Relaxed structures: Tl2TiF6

In Tl2TiF6, a fraction x of the Tl atoms was replaced by Cs. Every composition used one cell of 9 atoms with 2 of these sites, and the atoms and the lattice relaxed.

Tl2TiF6 (P-3m1), relaxed in PBEsol (Quantum ESPRESSO):
{"group": "P-3m1", "cell": {"a": 5.881, "c": 4.786}, "sites": [["F", "6i", 0.1525, 0.305, 0.2199], ["Ti", "1a", 0, 0, 0], ["Tl", "2d", "1/3", "2/3", 0.6877]]}

Tl2TiF6 (P-3m1), relaxed in LDA (GPAW):
{"group": "P-3m1", "cell": {"a": 5.747, "c": 4.596}, "sites": [["F", "6i", 0.1552, 0.3104, 0.2267], ["Ti", "1a", 0, 0, 0], ["Tl", "2d", "1/3", "2/3", 0.6908]]}

Tl2TiF6 (P-3m1), relaxed in PBE (CP2K):
{"group": "P-3m1", "cell": {"a": 6.055, "c": 4.985}, "sites": [["F", "6i", 0.1495, 0.2989, 0.2132], ["Ti", "1a", 0, 0, 0], ["Tl", "2d", "1/3", "2/3", 0.6971]]}

CsTlTiF6 (P3m1), relaxed in PBEsol (Quantum ESPRESSO) (doubtful):
{"group": "P3m1", "cell": {"a": 6.019, "c": 5.163}, "sites": [["Cs", "1c", "2/3", "1/3", 0.3266], ["F", "3d", 0.1495, 0.2991, 0.1869], ["F", "3d", 0.2971, 0.1486, 0.7797], ["Ti", "1a", 0, 0, 0.9837], ["Tl", "1b", "1/3", "2/3", 0.7899]]}

CsTlTiF6 (P3m1), relaxed in LDA (GPAW) (doubtful: it relaxed to a cell whose proportions differ from the given one's by over 8%):
{"group": "P3m1", "cell": {"a": 5.897, "c": 4.666}, "sites": [["Cs", "1c", "2/3", "1/3", 0.2969], ["F", "3d", 0.1522, 0.3045, 0.2239], ["F", "3d", 0.3012, 0.1506, 0.7778], ["Ti", "1a", 0, 0, 0.0023], ["Tl", "1b", "1/3", "2/3", 0.6955]]}

CsTlTiF6 (P3m1), relaxed in PBE (CP2K):
{"group": "P3m1", "cell": {"a": 6.178, "c": 5.49}, "sites": [["Cs", "1c", "2/3", "1/3", 0.3395], ["F", "3d", 0.1465, 0.2931, 0.1739], ["F", "3d", 0.2916, 0.1458, 0.7849], ["Ti", "1a", 0, 0, 0.9791], ["Tl", "1b", "1/3", "2/3", 0.8049]]}
